Relaxed structures: Pt5S8Se2

In Pt5S8Se2, one Se atom in 6 was replaced by As, Br or Sb. All runs used one cell of 45 atoms, in which the atoms and the lattice relaxed.

Pt5S8Se2 (P-3m1), relaxed in r2SCAN+D3(BJ):
{"group": "P-3m1", "cell": {"a": 3.582, "c": 25.712}, "sites": [["Pt", "1a", 0, 0, 0], ["Pt", "2c", 0, 0, 0.2086], ["Pt", "2c", 0, 0, 0.4028], ["S", "2d", "1/3", "2/3", 0.2554], ["S", "2d", "1/3", "2/3", 0.4497], ["S", "2d", "1/3", "2/3", 0.6441], ["S", "2d", "1/3", "2/3", 0.8385], ["Se", "2d", "1/3", "2/3", 0.0535]]}

Pt5S8Se2 (P-3m1), relaxed in rVV10:
{"group": "P-3m1", "cell": {"a": 3.66, "c": 25.481}, "sites": [["Pt", "1a", 0, 0, 0], ["Pt", "2c", 0, 0, 0.2077], ["Pt", "2c", 0, 0, 0.4026], ["S", "2d", "1/3", "2/3", 0.2557], ["S", "2d", "1/3", "2/3", 0.4506], ["S", "2d", "1/3", "2/3", 0.6455], ["S", "2d", "1/3", "2/3", 0.8406], ["Se", "2d", "1/3", "2/3", 0.0551]]}

Pt5S8Se2 (P-3m1), relaxed in HSE06+D3(BJ) (doubtful: it relaxed to a cell whose proportions differ from the given one's by over 8%):
{"group": "P-3m1", "cell": {"a": 3.567, "c": 23.578}, "sites": [["Pt", "1a", 0, 0, 0], ["Pt", "2c", 0, 0, 0.2074], ["Pt", "2c", 0, 0, 0.4025], ["S", "2d", "1/3", "2/3", 0.1573], ["S", "2d", "1/3", "2/3", 0.3525], ["S", "2d", "1/3", "2/3", 0.5475], ["S", "2d", "1/3", "2/3", 0.7425], ["Se", "2d", "1/3", "2/3", 0.9429]]}

As substituting for Se in Pt5S8Se2 (P-3m1), 1 in 6, relaxed in r2SCAN+D3(BJ):
{"group": "P31m", "cell": {"a": 6.217, "c": 25.213}, "sites": [["As", "1a", 0, 0, 0.0599], ["Pt", "3c", 0, 0.6666, 0.2011], ["Pt", "3c", 0, 0.6666, 0.7949], ["Pt", "3c", 0, 0.6667, 0.5972], ["Pt", "3c", 0, 0.6667, 0.3993], ["Pt", "3c", 0, 0.6668, 0.0085], ["S", "1a", 0, 0, 0.2491], ["S", "1a", 0, 0, 0.447], ["S", "1a", 0, 0, 0.6449], ["S", "1a", 0, 0, 0.8425], ["S", "2b", "1/3", "2/3", 0.2489], ["S", "2b", "1/3", "2/3", 0.447], ["S", "2b", "1/3", "2/3", 0.6449], ["S", "2b", "1/3", "2/3", 0.8429], ["S", "3c", 0, 0.3303, 0.1535], ["S", "3c", 0, 0.3327, 0.7473], ["S", "3c", 0, 0.3333, 0.3516], ["S", "3c", 0, 0.3333, 0.5496], ["Se", "2b", "1/3", "2/3", 0.0615], ["Se", "3c", 0, 0.3232, 0.9525]]}

As substituting for Se in Pt5S8Se2 (P-3m1), 1 in 6, relaxed in rVV10:
{"group": "P31m", "cell": {"a": 6.349, "c": 25.089}, "sites": [["As", "1a", 0, 0, 0.0578], ["Pt", "3c", 0, 0.6665, 0.7946], ["Pt", "3c", 0, 0.6667, 0.5978], ["Pt", "3c", 0, 0.6667, 0.2034], ["Pt", "3c", 0, 0.6667, 0.4008], ["Pt", "3c", 0, 0.6675, 0.0044], ["S", "1a", 0, 0, 0.2524], ["S", "1a", 0, 0, 0.4495], ["S", "1a", 0, 0, 0.6465], ["S", "1a", 0, 0, 0.8433], ["S", "2b", "1/3", "2/3", 0.2521], ["S", "2b", "1/3", "2/3", 0.4495], ["S", "2b", "1/3", "2/3", 0.6465], ["S", "2b", "1/3", "2/3", 0.8436], ["S", "3c", 0, 0.3307, 0.1546], ["S", "3c", 0, 0.3323, 0.7458], ["S", "3c", 0, 0.3332, 0.5491], ["S", "3c", 0, 0.3332, 0.3521], ["Se", "2b", "1/3", "2/3", 0.0591], ["Se", "3c", 0, 0.3237, 0.9471]]}

Br substituting for Se in Pt5S8Se2 (P-3m1), 1 in 6, relaxed in r2SCAN+D3(BJ):
{"group": "P31m", "cell": {"a": 6.196, "c": 26.08}, "sites": [["Br", "1a", 0, 0, 0.0586], ["Pt", "3c", 0, 0.664, 0.9946], ["Pt", "3c", 0, 0.6661, 0.7896], ["Pt", "3c", 0, 0.6666, 0.597], ["Pt", "3c", 0, 0.6667, 0.4048], ["Pt", "3c", 0, 0.6667, 0.2125], ["S", "1a", 0, 0, 0.2588], ["S", "1a", 0, 0, 0.4512], ["S", "1a", 0, 0, 0.6434], ["S", "1a", 0, 0, 0.8364], ["S", "2b", "1/3", "2/3", 0.2587], ["S", "2b", "1/3", "2/3", 0.4511], ["S", "2b", "1/3", "2/3", 0.6434], ["S", "2b", "1/3", "2/3", 0.8361], ["S", "3c", 0, 0.3328, 0.7432], ["S", "3c", 0, 0.3333, 0.5507], ["S", "3c", 0, 0.3334, 0.3585], ["S", "3c", 0, 0.3342, 0.1659], ["Se", "2b", "1/3", "2/3", 0.048], ["Se", "3c", 0, 0.3315, 0.9422]]}

Br substituting for Se in Pt5S8Se2 (P-3m1), 1 in 6, relaxed in rVV10:
{"group": "P31m", "cell": {"a": 6.337, "c": 25.617}, "sites": [["Br", "1a", 0, 0, 0.939], ["Pt", "3c", 0, 0.3334, 0.5959], ["Pt", "3c", 0, 0.3335, 0.7894], ["Pt", "3c", 0, 0.3336, 0.4023], ["Pt", "3c", 0, 0.3347, 0.2084], ["Pt", "3c", 0, 0.3371, 0.0057], ["S", "1a", 0, 0, 0.1598], ["S", "1a", 0, 0, 0.3545], ["S", "1a", 0, 0, 0.5481], ["S", "1a", 0, 0, 0.7415], ["S", "2b", "1/3", "2/3", 0.1606], ["S", "2b", "1/3", "2/3", 0.3545], ["S", "2b", "1/3", "2/3", 0.5481], ["S", "2b", "1/3", "2/3", 0.7417], ["S", "3c", 0, 0.6654, 0.8375], ["S", "3c", 0, 0.6667, 0.6437], ["S", "3c", 0, 0.6669, 0.4501], ["S", "3c", 0, 0.6679, 0.2563], ["Se", "2b", "1/3", "2/3", 0.9503], ["Se", "3c", 0, 0.6685, 0.0597]]}

Sb substituting for Se in Pt5S8Se2 (P-3m1), 1 in 6, relaxed in r2SCAN+D3(BJ):
{"group": "P31m", "cell": {"a": 6.236, "c": 24.995}, "sites": [["Pt", "3c", 0, 0.3328, 0.7959], ["Pt", "3c", 0, 0.3333, 0.5986], ["Pt", "3c", 0, 0.3334, 0.4008], ["Pt", "3c", 0, 0.3337, 0.2032], ["Pt", "3c", 0, 0.3365, 0.0021], ["S", "1a", 0, 0, 0.155], ["S", "1a", 0, 0, 0.3529], ["S", "1a", 0, 0, 0.5507], ["S", "1a", 0, 0, 0.747], ["S", "2b", "1/3", "2/3", 0.1554], ["S", "2b", "1/3", "2/3", 0.3529], ["S", "2b", "1/3", "2/3", 0.5507], ["S", "2b", "1/3", "2/3", 0.7482], ["S", "3c", 0, 0.6667, 0.6464], ["S", "3c", 0, 0.6667, 0.4486], ["S", "3c", 0, 0.6678, 0.2511], ["S", "3c", 0, 0.668, 0.844], ["Sb", "1a", 0, 0, 0.9395], ["Se", "2b", "1/3", "2/3", 0.9475], ["Se", "3c", 0, 0.6785, 0.0575]]}

Sb substituting for Se in Pt5S8Se2 (P-3m1), 1 in 6, relaxed in rVV10:
{"group": "P31m", "cell": {"a": 6.36, "c": 25.139}, "sites": [["Pt", "3c", 0, 0.3328, 0.7933], ["Pt", "3c", 0, 0.3333, 0.5975], ["Pt", "3c", 0, 0.3334, 0.4012], ["Pt", "3c", 0, 0.3339, 0.205], ["Pt", "3c", 0, 0.3352, 0.0038], ["S", "1a", 0, 0, 0.1559], ["S", "1a", 0, 0, 0.3527], ["S", "1a", 0, 0, 0.5489], ["S", "1a", 0, 0, 0.7438], ["S", "2b", "1/3", "2/3", 0.1567], ["S", "2b", "1/3", "2/3", 0.3527], ["S", "2b", "1/3", "2/3", 0.549], ["S", "2b", "1/3", "2/3", 0.745], ["S", "3c", 0, 0.6667, 0.6459], ["S", "3c", 0, 0.6667, 0.4497], ["S", "3c", 0, 0.6672, 0.8421], ["S", "3c", 0, 0.6681, 0.2536], ["Sb", "1a", 0, 0, 0.9393], ["Se", "2b", "1/3", "2/3", 0.9479], ["Se", "3c", 0, 0.6778, 0.0602]]}
